Relaxed structures from a DFT study of interstitial Si in BAs (F-43m)

They can include metastable forms, forms that only their symmetry keeps from distorting, and reference structures, such as a clean host or a free molecule. Many lattices were held, and may come from another functional.

A supercell with the defect (32 As, 32 B and 1 Si atoms, charge +2), relaxed in r2SCAN:
65
Lattice="0 9.573 0 -9.573 0 0 0 0 9.573" pbc="T T T"
B -7.174 2.399 0.006
B -2.436 2.421 0.028
B -4.781 4.792 0.001
B -0.028 4.829 0.028
B -7.152 7.137 0.028
B -2.399 7.174 0.001
B -4.744 9.545 0.028
B -0.006 9.567 0.006
As -3.59 1.197 1.219
As -5.963 3.61 1.217
As -1.203 3.597 1.204
As -8.376 5.983 1.219
As -3.59 5.983 1.201
As -5.976 8.37 1.204
As -1.217 8.356 1.217
As -8.376 1.197 1.352
B -2.399 0 2.399
B -4.781 2.393 2.399
B -0.028 2.421 2.436
B -7.18 4.792 2.399
B -2.397 4.79 2.398
B -4.783 7.176 2.398
B 0 7.174 2.399
B -7.152 9.546 2.436
As -5.961 1.197 3.591
As -1.219 1.197 3.591
As -8.376 3.612 3.591
As -3.59 3.594 3.591
As -5.979 5.983 3.591
As -1.201 5.983 3.591
As -8.376 8.355 3.591
As -3.59 8.372 3.591
B -7.152 2.421 4.745
B -0.028 9.545 4.745
B -4.781 0 4.782
B -2.399 2.393 4.782
B -4.783 4.79 4.783
B 0 4.792 4.782
B -7.18 7.174 4.782
B -2.397 7.176 4.783
As -8.376 1.197 5.829
As -3.59 1.197 5.962
As -5.976 3.597 5.977
As -1.217 3.61 5.964
As -8.376 5.983 5.962
As -3.59 5.983 5.98
As -5.963 8.357 5.964
As -1.203 8.37 5.977
B -4.744 2.421 7.153
B -0.006 2.399 7.175
B -7.152 4.829 7.153
B -2.399 4.792 7.181
B -0.028 7.137 7.153
B -4.781 7.175 7.18
B -2.436 9.545 7.153
B -7.174 9.568 7.175
Si -8.377 1.197 8.377
As -5.829 1.197 8.377
As -1.351 1.197 8.377
As -3.59 3.612 8.377
As -8.376 3.745 8.377
As -5.961 5.983 8.377
As -1.219 5.983 8.377
As -8.376 8.222 8.377
As -3.59 8.355 8.377

A supercell with the defect (108 As, 108 B and 1 Si atoms, charge +2), relaxed in r2SCAN:
217
Lattice="0 14.3596 0 -14.3596 0 0 0 0 14.3596" pbc="T T T"
B -11.961 2.398 0.006
B -7.173 2.396 0.002
B -2.447 2.425 0.029
B -4.796 4.799 0.004
B -0.031 4.843 0.031
B -11.964 7.187 0.002
B -7.177 7.182 0
B -2.405 7.19 0.004
B -9.561 9.564 0.004
B -4.789 9.571 0
B -0.002 9.566 0.002
B -11.935 11.912 0.029
B -7.17 11.955 0.004
B -9.517 14.329 0.031
B -4.794 14.357 0.002
B -0.007 14.353 0.007
As -8.354 1.199 1.215
As -3.612 1.194 1.214
As -10.747 3.613 1.223
As -5.983 3.595 1.202
As -1.207 3.6 1.207
As -13.161 6.006 1.214
As -8.372 5.988 1.2
As -3.595 5.988 1.2
As -10.765 8.376 1.202
As -5.984 8.376 1.2
As -1.202 8.376 1.202
As -13.166 10.747 1.214
As -8.371 10.764 1.2
As -3.595 10.764 1.201
As -1.219 13.141 1.219
As -10.759 13.153 1.207
As -5.984 13.158 1.202
As -13.162 1.197 1.36
B -2.402 0.005 2.402
B -9.564 2.389 2.402
B -4.796 2.398 2.404
B -0.029 2.425 2.447
B -11.97 4.796 2.402
B -7.179 4.789 2.395
B -2.401 4.795 2.401
B -9.571 7.18 2.395
B -4.788 7.182 2.397
B -0.004 7.19 2.405
B -11.962 9.564 2.404
B -7.178 9.571 2.397
B -2.395 9.573 2.395
B -14.354 11.958 2.402
B -9.565 11.958 2.401
B -4.787 11.964 2.395
B -11.935 14.33 2.447
B -7.17 14.356 2.405
As -10.752 1.199 3.613
As -5.983 1.196 3.599
As -1.214 1.194 3.612
As -13.161 3.607 3.613
As -8.371 3.594 3.595
As -3.595 3.593 3.595
As -10.766 5.988 3.595
As -5.984 5.985 3.593
As -1.2 5.988 3.595
As -13.164 8.376 3.599
As -8.374 8.376 3.593
As -3.593 8.377 3.593
As -10.767 10.764 3.595
As -5.983 10.767 3.593
As -1.201 10.764 3.595
As -13.166 13.146 3.612
As -8.372 13.16 3.595
As -3.595 13.159 3.595
B -4.789 0 4.789
B -11.964 2.396 4.793
B -7.177 2.395 4.789
B -2.404 2.398 4.795
B -9.57 4.789 4.787
B -4.789 4.79 4.789
B -0.004 4.799 4.796
B -11.965 7.183 4.789
B -7.179 7.181 4.787
B -2.397 7.182 4.788
B -9.569 9.571 4.789
B -4.787 9.572 4.787
B 0 9.571 4.789
B -11.962 11.955 4.796
B -7.178 11.963 4.788
B -2.395 11.964 4.787
B -9.561 14.355 4.796
B -0.002 14.357 4.794
As -13.163 1.196 5.983
As -8.368 1.196 5.983
As -3.599 1.196 5.983
As -10.765 3.594 5.983
As -5.983 3.593 5.983
As -1.202 3.595 5.983
As -13.164 5.992 5.983
As -8.374 5.985 5.983
As -3.593 5.985 5.984
As -10.767 8.376 5.983
As -5.984 8.376 5.983
As -1.2 8.376 5.984
As -13.164 10.761 5.983
As -8.374 10.767 5.984
As -3.593 10.767 5.983
As -10.765 13.158 5.983
As -5.984 13.16 5.984
As -1.202 13.158 5.984
B -7.177 0 7.177
B -9.562 2.398 7.17
B -4.789 2.395 7.177
B -0.002 2.396 7.172
B -11.961 4.798 7.17
B -7.177 4.79 7.177
B -2.395 4.789 7.179
B -9.569 7.182 7.177
B -4.787 7.181 7.179
B 0 7.182 7.177
B -11.965 9.571 7.177
B -7.179 9.572 7.179
B -2.397 9.571 7.177
B -9.571 11.964 7.179
B -4.789 11.963 7.177
B -0.004 11.955 7.17
B -11.964 14.357 7.172
B -2.405 14.356 7.17
As -10.753 1.194 8.355
As -5.983 1.196 8.368
As -1.215 1.199 8.354
As -13.166 3.607 8.355
As -8.371 3.593 8.371
As -3.595 3.594 8.371
As -10.767 5.988 8.371
As -5.983 5.985 8.374
As -1.2 5.988 8.372
As -13.164 8.376 8.368
As -8.374 8.377 8.374
As -3.593 8.376 8.374
As -10.766 10.764 8.371
As -5.984 10.767 8.374
As -1.2 10.764 8.371
As -13.161 13.145 8.354
As -8.372 13.159 8.372
As -3.595 13.16 8.371
B -11.936 2.424 9.52
B -0.031 14.329 9.516
B -9.565 0.005 9.565
B -7.17 2.398 9.561
B -2.402 2.389 9.564
B -14.355 4.795 9.565
B -9.565 4.795 9.564
B -4.787 4.789 9.57
B -11.961 7.189 9.561
B -7.177 7.182 9.569
B -2.395 7.18 9.57
B -9.57 9.573 9.57
B -4.789 9.571 9.569
B -0.004 9.564 9.561
B -11.97 11.957 9.564
B -7.179 11.964 9.57
B -2.401 11.958 9.565
B -4.796 14.355 9.561
As -13.164 1.195 10.605
As -1.223 3.613 10.747
As -10.747 13.137 10.747
As -8.355 1.194 10.753
As -3.613 1.199 10.752
As -10.76 3.6 10.76
As -5.983 3.594 10.765
As -13.166 6.005 10.753
As -8.371 5.988 10.767
As -3.595 5.988 10.766
As -10.765 8.377 10.765
As -5.983 8.376 10.767
As -1.202 8.376 10.765
As -13.161 10.747 10.752
As -8.371 10.764 10.766
As -3.595 10.764 10.767
As -5.983 13.158 10.765
As -1.207 13.153 10.759
B -9.52 2.424 11.936
B -11.936 4.84 11.936
B -0.029 11.912 11.935
B -2.447 14.33 11.935
B -4.793 2.396 11.964
B -0.006 2.398 11.961
B -7.17 4.798 11.961
B -2.402 4.796 11.97
B -9.562 7.189 11.961
B -4.789 7.183 11.965
B -0.002 7.187 11.964
B -11.964 9.566 11.964
B -7.177 9.571 11.965
B -2.404 9.564 11.961
B -9.564 11.957 11.97
B -4.796 11.955 11.961
B -11.961 14.354 11.961
B -7.173 14.357 11.964
Si -13.161 1.199 13.161
As -10.605 1.195 13.164
As -5.984 1.196 13.163
As -1.36 1.197 13.162
As -8.355 3.607 13.166
As -3.613 3.607 13.161
As -13.164 3.755 13.164
As -10.753 6.005 13.166
As -5.983 5.992 13.164
As -1.215 6.006 13.161
As -13.163 8.376 13.163
As -8.368 8.376 13.164
As -3.599 8.376 13.164
As -10.752 10.747 13.161
As -1.214 10.747 13.166
As -5.983 10.761 13.164
As -13.162 12.999 13.162
As -8.354 13.145 13.161
As -3.612 13.146 13.166
B -9.565 4.795 14.355
B -2.402 11.958 14.354

A supercell with the defect (32 As, 32 B and 1 Si atoms, charge +2), relaxed in HSE06 with r2SCAN's correction to the forces for the k-mesh:
65
Lattice="0 9.5368 0 -9.5368 0 0 0 0 9.5368" pbc="T T T"
B -7.142 2.396 0.009
B -2.425 2.413 0.027
B -4.762 4.775 -0.001
B -0.027 4.812 0.027
B -7.124 7.112 0.027
B -4.725 9.51 0.027
B -0.009 9.528 0.009
As -3.577 1.192 1.215
As -5.94 3.597 1.215
As -1.2 3.583 1.2
As -8.345 5.96 1.215
As -3.577 5.96 1.196
As -5.954 8.337 1.2
As -1.214 8.323 1.214
As -8.346 1.192 1.347
B -2.389 0.001 2.388
B -4.762 2.385 2.389
B -0.027 2.413 2.425
B -7.152 4.775 2.389
B -2.387 4.774 2.387
B -9.536 7.149 2.388
B -4.763 7.15 2.387
B -7.124 9.51 2.425
As -5.94 1.191 3.578
As -1.215 1.192 3.577
As -8.346 3.597 3.578
As -3.577 3.579 3.577
As -5.958 5.96 3.577
As -1.197 5.96 3.577
As -8.345 8.322 3.577
As -3.577 8.34 3.577
B -7.124 2.413 4.726
B -0.027 9.51 4.725
B -4.762 0.001 4.762
B -2.389 2.385 4.762
B -4.764 4.773 4.764
B 0.001 4.775 4.762
B -7.152 7.148 4.762
B -2.387 7.15 4.763
As -8.346 1.191 5.808
As -3.578 1.191 5.94
As -1.215 3.597 5.94
As -8.346 5.959 5.94
As -5.941 8.322 5.94
As -5.955 3.582 5.955
As -3.577 5.96 5.957
As -1.2 8.337 5.954
B -4.726 2.413 7.124
B -0.009 2.396 7.141
B -7.124 4.811 7.124
B -0.027 7.112 7.124
B -7.142 9.528 7.141
B -2.425 9.51 7.124
B -2.389 4.775 7.152
B -4.762 7.148 7.152
Si -8.346 1.192 8.345
As -5.808 1.191 8.346
As -1.347 1.191 8.346
As -3.578 3.597 8.346
As -8.346 3.729 8.346
As -5.94 5.959 8.346
As -1.215 5.96 8.345
As -8.346 8.19 8.346
As -3.577 8.322 8.345
B -2.389 7.149 9.535

A supercell with the defect (32 As, 32 B and 1 Si atoms, charge +2), relaxed in PBEsol with r2SCAN's correction to the forces for the k-mesh:
65
Lattice="0 9.5552 0 -9.5552 0 0 0 0 9.5552" pbc="T T T"
B -7.16 2.396 0.005
B -2.432 2.418 0.028
B -4.771 4.784 -0.001
B -0.028 4.822 0.028
B -7.137 7.124 0.028
B -2.393 7.162 -0.001
B -4.734 9.527 0.028
B -0.004 9.551 0.004
As -3.584 1.193 1.218
As -5.953 3.602 1.215
As -1.203 3.589 1.202
As -8.362 5.971 1.218
As -3.584 5.971 1.2
As -1.215 8.34 1.215
As -5.967 8.353 1.203
As -8.362 1.194 1.354
B -2.393 0.001 2.393
B -4.771 2.39 2.393
B -0.028 2.418 2.431
B -7.166 4.784 2.393
B -2.392 4.783 2.392
B -4.773 7.164 2.392
B 0 7.162 2.393
B -7.137 9.528 2.432
As -5.951 1.194 3.584
As -1.219 1.193 3.584
As -8.362 3.605 3.584
As -3.584 3.587 3.584
As -5.969 5.971 3.584
As -1.2 5.971 3.584
As -8.362 8.337 3.584
As -3.584 8.356 3.584
B -7.137 2.419 4.733
B -0.028 9.527 4.733
B -4.771 0.001 4.771
B -2.393 2.39 4.771
B -4.773 4.783 4.773
B 0.001 4.784 4.771
B -7.166 7.162 4.771
B -2.392 7.164 4.773
As -8.362 1.194 5.814
As -3.584 1.194 5.95
As -5.966 3.589 5.966
As -1.215 3.602 5.953
As -8.362 5.971 5.95
As -3.584 5.971 5.968
As -5.953 8.341 5.953
As -1.203 8.353 5.967
B -4.733 2.419 7.137
B -7.137 4.822 7.136
B -0.028 7.124 7.137
B -2.432 9.528 7.137
B -0.005 2.396 7.16
B -2.393 4.784 7.165
B -4.771 7.162 7.165
B -7.16 9.55 7.16
Si -8.36 1.196 8.359
As -5.814 1.194 8.362
As -1.354 1.194 8.362
As -3.584 3.605 8.362
As -8.362 3.742 8.362
As -5.95 5.971 8.362
As -1.219 5.971 8.362
As -8.362 8.201 8.362
As -3.584 8.337 8.362
